Crystal record: LuCo (R-3m)

This crystal was built from YCo (Cmcm) by replacing Y by Lu, then relaxing it anew from the CuPt type structure.

Structure relaxed by r2SCAN in the program VASP. Also run on that structure: PBEsol+SOC (VASP). Relaxed separately: PBEsol (VASP).

Computing times, on virtual CPUs of a shared Intel Xeon server
Method | k-points | One run
r2SCAN (VASP) | 13×13×13 | not given
r2SCAN (GPAW) | 13×13×13 | 5 min on 8 CPUs
PBEsol (VASP) | 13×13×13 | not given
PBEsol+SOC (VASP) | 13×13×13 | not given
SCAN (VASP) | 13×13×13 | not given
MS-PBEl (VASP) | 13×13×13 | not given
HSE06 (VASP) | 7×7×7 | not given
PBEsol+DMFT (w2dynamics) | 14×14×14 | not given
One run is the wall time to compute the 2-atom cell from scratch, at fixed geometry with those k-points, plus any analysis of its bands, orbitals and charges, which differs between methods. DMFT's k-points and times are for primitive cells, which can have fewer atoms, and one run covers its bands and all the iterations of its loop.

The cell's proportions changed by 43% as it relaxed. A machine-learned potential finds that this structure, once disturbed, distorts and gains at least 412 meV per atom. r2SCAN tends to overstate a metal's moments. The density of states is a broadened average over interpolated bands, and can be 20% or more from the value at the Fermi level itself. Bulk LuCo (CuPt type) was computed with parallel spins. At its relaxed geometry under PBEsol, the lower of two antiparallel starts ends within 15 meV per magnetic atom, so the true order is left open. That test may not hold for r2SCAN, which finds much larger moments.

The crystal is trigonal (R-3m). Its primitive cell in fractional coordinates:
a, b, c = 3.323, 3.323, 4.382 Å; α, β, γ = 67.71°, 112.29°, 120°
Lu 0 0 0
Co 0.5 0.5 0.5

Formation energy (eV/atom): r2SCAN gives 0.266, PBEsol gives 0.198
Spin moment per atom (μB): r2SCAN gives 0.47, PBEsol gives 0.26, PBEsol+SOC gives 0.31
Volume per atom (Å³): r2SCAN gives 18.84, PBEsol gives 17.65
Density of states at E_F (states/eV per atom): r2SCAN gives 0.91, PBEsol gives 1.02, PBEsol+SOC gives 1.05

It has no band gap in r2SCAN, and the states at the Fermi level are mainly Co d. The hybrid HSE06 in the program VASP disagrees on the spin moment per atom, giving 0.80 μB. Dynamical mean-field theory (PBEsol+DMFT in w2dynamics; U = 7.3 eV and J = 0.88 eV on Co d; no 4f states) describes the paramagnet at 600 K. Such results depend on U and J. The paramagnet is a Fermi liquid. It has a mass enhancement of 1.9 and no large unscreened d moment.

At 0 K, PBEsol finds no imaginary vibration at the zone centre, though the machine-learned potential PET-OMat-S finds it unstable against strain. In r2SCAN another structure, of space group Pm-3m, lies 489 meV/atom lower.